Relaxed structures from a DFT study of Mg on In's site in ZnInGaO4 (R3m); ordered model

They can include metastable forms, forms that only their symmetry keeps from distorting, and reference structures, such as a clean host or a free molecule. Many lattices were held, and may come from another functional.

A supercell with the defect (9 Ga, 8 In, 1 Mg, 36 O and 9 Zn atoms, charge -1), relaxed in r2SCAN:
63
Lattice="-4.9757 -8.6182 0 -9.9514 0 0 3.3171 -3.8303 -8.603" pbc="T T T"
Zn -6.63 -3.828 -8.593
O -8.293 -10.533 -8.051
O -4.969 -10.53 -8.053
O -6.629 -7.655 -8.053
O -1.664 -10.519 -8.039
O -3.315 -7.659 -8.03
O -0.008 -7.655 -8.044
O -4.966 -4.8 -8.039
O -1.658 -4.797 -8.045
O 1.649 -4.793 -8.043
O -6.636 -3.834 -6.152
Ga -8.292 -10.534 -6.073
Ga -4.975 -10.533 -6.077
O -9.949 -9.577 -6.098
O -6.635 -9.577 -6.112
O -3.324 -9.578 -6.082
Ga -9.954 -7.662 -6.068
Ga -6.632 -7.661 -6.077
Ga -3.322 -7.665 -6.066
O -8.293 -6.711 -6.098
O -4.98 -6.711 -6.082
O -1.661 -6.706 -6.07
Ga -1.66 -4.791 -6.068
O -3.315 -3.83 -6.098
O -0.006 -3.829 -6.098
Ga -11.615 -10.541 -6.044
Ga -8.289 -4.787 -6.046
Ga -4.983 -4.791 -6.044
O -9.945 -7.667 -4.115
O -6.637 -7.675 -4.124
O -3.326 -7.667 -4.109
O -8.263 -4.771 -4.123
O -5.008 -4.768 -4.12
O -1.66 -4.781 -4.115
O -6.633 -1.955 -4.12
O -3.307 -1.91 -4.126
O -0.013 -1.911 -4.124
In -11.611 -6.705 -3.051
Mg -6.634 -3.831 -3.053
In -13.25 -9.611 -3.045
In -9.97 -9.611 -3.048
In -6.632 -9.575 -3.028
In -8.272 -6.67 -3.047
In -4.996 -6.671 -3.044
In -9.912 -3.83 -3.047
In -3.356 -3.83 -3.048
O -11.606 -8.614 -1.979
O -8.3 -8.614 -1.988
O -4.967 -8.614 -1.976
O -9.955 -5.748 -1.983
O -6.635 -5.705 -2.005
O -3.31 -5.746 -1.979
O -8.258 -2.895 -2.005
O -5.006 -2.892 -2.005
O -1.658 -2.881 -1.987
Zn -6.628 -5.73 -0.056
Zn -8.277 -2.874 -0.056
Zn -4.987 -2.879 -0.059
Zn -8.293 -8.619 -0.015
Zn -9.947 -5.742 -0.012
Zn -3.324 -5.743 -0.006
Zn -1.66 -2.871 -0.015
Zn -6.636 -0.007 -0.006

A supercell with the defect (25 Ga, 24 In, 1 Mg, 100 O and 25 Zn atoms, charge -1), relaxed in r2SCAN:
175
Lattice="-8.2929 -4.7879 8.603 0 9.5758 8.603 -8.2929 4.7879 -8.603" pbc="T T T"
Zn -8.293 4.788 -8.578
O -8.293 4.788 -6.17
Ga -9.946 3.834 -6.049
Ga -6.64 3.834 -6.049
Ga -8.293 6.697 -6.049
O -9.913 3.852 -4.131
O -6.673 3.852 -4.131
O -8.293 6.659 -4.131
In -9.923 1.963 -3.054
In -6.663 1.963 -3.054
In -11.555 4.788 -3.054
Mg -8.293 4.788 -3.058
In -5.031 4.788 -3.054
In -9.924 7.612 -3.054
In -6.662 7.612 -3.054
In -13.257 1.922 -3.044
In -3.329 1.922 -3.044
In -8.293 10.52 -3.044
O -11.608 2.874 -1.982
O -8.293 2.919 -2.007
O -4.978 2.874 -1.982
O -9.911 5.722 -2.007
O -6.674 5.722 -2.008
O -8.293 8.616 -1.982
Zn -8.293 2.892 -0.064
Zn -9.935 5.736 -0.064
Zn -6.651 5.736 -0.064
Zn -9.947 0.011 -0.018
Zn -6.639 0.011 -0.018
Zn -11.598 2.88 -0.014
Zn -4.988 2.88 -0.014
Zn -3.329 5.744 -0.018
Zn -8.293 8.604 -0.014
Zn -4.983 8.609 -0.018
O -13.259 1.921 0.549
O -3.327 1.921 0.548
O -8.293 10.522 0.548
O -9.94 1.921 0.558
O -6.646 1.921 0.558
O -11.599 4.795 0.558
O -8.293 4.788 0.576
O -4.987 4.795 0.558
O -9.952 7.647 0.558
O -6.634 7.647 0.558
Ga -11.611 -0.955 2.531
Ga -8.293 -0.956 2.531
Ga -4.974 -0.955 2.531
O -13.264 0.004 2.495
O -9.95 0.002 2.517
O -6.636 0.002 2.517
O -3.322 0.004 2.495
Ga -13.264 1.918 2.523
Ga -9.947 1.918 2.526
Ga -6.639 1.918 2.526
Ga -3.322 1.918 2.523
O -14.921 2.875 2.495
O -11.603 2.877 2.507
O -8.293 2.874 2.537
O -4.982 2.877 2.507
O -1.665 2.875 2.495
Ga -14.925 4.785 2.531
Ga -11.605 4.79 2.526
Ga -8.293 4.788 2.529
Ga -4.981 4.79 2.526
Ga -1.66 4.785 2.531
O -13.266 5.746 2.517
O -9.951 5.745 2.537
O -6.635 5.745 2.537
O -3.319 5.746 2.517
Ga -13.267 7.66 2.531
Ga -9.951 7.655 2.526
Ga -6.635 7.655 2.526
Ga -3.319 7.66 2.531
O -11.609 8.616 2.517
O -8.293 8.611 2.507
O -4.977 8.616 2.517
Ga -11.607 10.533 2.531
Ga -8.293 10.528 2.523
Ga -4.979 10.533 2.531
O -9.95 11.485 2.495
O -6.635 11.485 2.495
O -11.623 -0.954 4.483
O -8.293 -0.958 4.487
O -4.963 -0.954 4.482
O -13.264 1.918 4.47
O -9.956 1.914 4.486
O -6.63 1.914 4.486
O -3.322 1.918 4.47
O -14.931 4.775 4.482
O -11.613 4.785 4.486
O -8.293 4.788 4.491
O -4.973 4.785 4.486
O -1.655 4.775 4.482
O -13.269 7.661 4.487
O -9.95 7.665 4.486
O -6.636 7.665 4.486
O -3.317 7.661 4.487
O -11.6 10.543 4.482
O -8.293 10.528 4.47
O -4.985 10.543 4.482
In -8.293 -2.872 5.57
In -9.964 0 5.557
In -6.622 -0.001 5.557
In -11.621 2.866 5.558
In -8.293 2.87 5.554
In -4.965 2.866 5.558
In -13.275 5.735 5.557
In -9.954 5.747 5.554
In -6.632 5.747 5.554
In -3.311 5.735 5.557
In -14.927 8.618 5.57
In -11.604 8.629 5.557
In -8.293 8.631 5.558
In -4.982 8.629 5.557
In -1.659 8.618 5.57
O -9.956 -1.913 6.622
O -6.63 -1.913 6.622
O -11.626 0.952 6.615
O -8.293 0.955 6.618
O -4.96 0.952 6.615
O -13.282 3.819 6.615
O -9.955 3.828 6.62
O -6.631 3.828 6.62
O -3.304 3.819 6.615
O -14.928 6.698 6.622
O -11.612 6.704 6.618
O -8.293 6.707 6.62
O -4.974 6.704 6.618
O -1.658 6.698 6.622
O -13.265 9.579 6.622
O -9.949 9.593 6.615
O -6.637 9.593 6.615
O -3.321 9.579 6.622
Zn -9.952 -1.912 8.601
Zn -6.634 -1.912 8.601
Zn -8.293 0.958 8.592
Zn -4.964 0.956 8.585
Zn -9.953 3.829 8.593
Zn -6.632 3.829 8.593
Zn -3.31 3.821 8.585
Zn -14.925 6.701 8.601
Zn -11.61 6.703 8.592
Zn -8.293 6.705 8.593
Zn -4.976 6.703 8.592
Zn -1.661 6.701 8.601
Zn -13.266 9.575 8.601
Zn -3.32 9.575 8.601
O -8.293 -2.857 9.158
O -9.956 0.01 9.157
O -6.629 0.01 9.157
O -11.611 2.872 9.161
O -8.293 2.875 9.162
O -4.975 2.872 9.161
O -13.262 5.736 9.157
O -9.95 5.744 9.162
O -6.636 5.744 9.161
O -3.324 5.736 9.157
O -14.913 8.61 9.158
O -11.599 8.617 9.157
O -8.293 8.62 9.161
O -4.987 8.617 9.157
O -1.673 8.61 9.158
O -8.293 0.958 11.114
Ga -8.293 2.872 11.136
O -9.952 3.83 11.117
O -6.634 3.83 11.117
Ga -9.952 5.746 11.136
Ga -6.633 5.746 11.136
O -11.61 6.703 11.114
O -8.293 6.703 11.117
O -4.976 6.703 11.114
O -8.293 2.872 13.091
O -9.952 5.746 13.091
O -6.634 5.746 13.091
O -8.293 4.788 15.238

A supercell with the defect (9 Ga, 8 In, 1 Mg, 36 O and 9 Zn atoms, charge -1), relaxed in HSE06:
63
Lattice="-4.9688 -8.6062 0 -9.9376 0 0 3.3125 -3.825 -8.6122" pbc="T T T"
O -8.281 -10.518 -8.053
O -4.963 -10.516 -8.056
O -6.621 -7.645 -8.056
O -1.661 -10.506 -8.04
O -3.31 -7.647 -8.035
O -0.007 -7.644 -8.048
O -4.961 -4.79 -8.04
O -1.655 -4.789 -8.048
O 1.649 -4.784 -8.044
Ga -8.281 -10.519 -6.078
Ga -4.968 -10.518 -6.083
O -9.934 -9.562 -6.1
O -6.626 -9.564 -6.112
O -3.32 -9.564 -6.087
Ga -9.939 -7.651 -6.073
Ga -6.624 -7.651 -6.083
Ga -3.317 -7.653 -6.072
O -8.282 -6.701 -6.101
O -4.973 -6.701 -6.087
O -1.658 -6.696 -6.075
Ga -1.657 -4.783 -6.073
O -6.627 -3.827 -6.141
O -3.31 -3.824 -6.101
O -0.006 -3.823 -6.101
Ga -11.599 -10.525 -6.046
Ga -8.278 -4.78 -6.047
Ga -4.976 -4.783 -6.046
O -9.932 -7.655 -4.12
O -6.627 -7.663 -4.13
O -3.32 -7.655 -4.115
O -8.261 -4.769 -4.127
O -4.992 -4.767 -4.125
O -1.657 -4.775 -4.12
O -6.624 -1.94 -4.125
O -3.303 -1.907 -4.131
O -0.012 -1.908 -4.13
In -13.233 -9.595 -3.055
In -9.955 -9.595 -3.058
In -11.594 -6.694 -3.062
In -8.261 -6.662 -3.057
In -4.988 -6.662 -3.055
In -9.9 -3.824 -3.057
Mg -6.624 -3.825 -3.064
In -3.349 -3.824 -3.058
In -6.623 -9.561 -3.042
O -11.59 -8.6 -1.994
O -8.285 -8.602 -2.003
O -4.961 -8.602 -1.993
O -9.941 -5.74 -1.998
O -6.624 -5.708 -2.017
O -3.305 -5.738 -1.994
O -8.256 -2.883 -2.017
O -4.989 -2.881 -2.018
O -1.655 -2.875 -2.003
Zn -6.619 -5.724 -0.061
Zn -8.268 -2.868 -0.06
Zn -4.979 -2.874 -0.064
Zn -14.903 -8.603 0
Zn -8.28 -8.607 -0.022
Zn -9.934 -5.734 -0.021
Zn -3.32 -5.735 -0.013
Zn -1.658 -2.865 -0.022
Zn -6.627 -0.006 -0.013

A supercell with the defect (9 Ga, 8 In, 1 Mg, 36 O and 9 Zn atoms, charge -1), relaxed in PBEsol:
63
Lattice="-4.9748 -8.6167 0 -9.9497 0 0 3.3166 -3.8296 -8.5971" pbc="T T T"
Zn -6.629 -3.826 -8.589
O -8.292 -10.53 -8.05
O -4.968 -10.528 -8.053
O -6.628 -7.653 -8.053
O -1.664 -10.517 -8.036
O -3.314 -7.656 -8.032
O -0.008 -7.652 -8.044
O -4.966 -4.798 -8.036
O -1.657 -4.796 -8.044
O 1.65 -4.79 -8.04
Ga -8.29 -10.532 -6.072
Ga -4.974 -10.531 -6.076
O -9.947 -9.574 -6.098
O -6.633 -9.575 -6.112
O -3.324 -9.576 -6.082
Ga -9.952 -7.66 -6.067
Ga -6.631 -7.66 -6.076
Ga -3.321 -7.663 -6.066
O -8.292 -6.71 -6.098
O -4.979 -6.71 -6.083
O -1.661 -6.704 -6.069
Ga -1.659 -4.79 -6.067
O -6.635 -3.832 -6.148
O -3.314 -3.829 -6.098
O -0.006 -3.828 -6.098
Ga -11.612 -10.537 -6.039
Ga -8.288 -4.786 -6.04
Ga -4.981 -4.79 -6.039
O -9.943 -7.665 -4.112
O -6.636 -7.673 -4.122
O -3.326 -7.665 -4.108
O -8.262 -4.77 -4.118
O -5.007 -4.767 -4.116
O -1.659 -4.779 -4.112
O -6.632 -1.953 -4.116
O -3.306 -1.909 -4.124
O -0.013 -1.911 -4.122
In -11.609 -6.703 -3.051
Mg -6.632 -3.829 -3.053
In -13.249 -9.607 -3.043
In -9.967 -9.607 -3.047
In -6.631 -9.573 -3.027
In -8.271 -6.67 -3.045
In -4.995 -6.671 -3.043
In -9.912 -3.828 -3.045
In -3.353 -3.829 -3.047
O -11.604 -8.611 -1.979
O -8.298 -8.612 -1.988
O -4.966 -8.611 -1.976
O -9.953 -5.747 -1.983
O -6.633 -5.704 -2.005
O -3.31 -5.745 -1.979
O -8.257 -2.893 -2.005
O -5.005 -2.89 -2.007
O -1.658 -2.88 -1.987
Zn -6.627 -5.73 -0.058
Zn -8.277 -2.871 -0.058
Zn -4.985 -2.877 -0.062
Zn -8.29 -8.617 -0.017
Zn -9.945 -5.74 -0.015
Zn -3.324 -5.741 -0.008
Zn -1.66 -2.869 -0.016
Zn -6.635 -0.006 -0.008
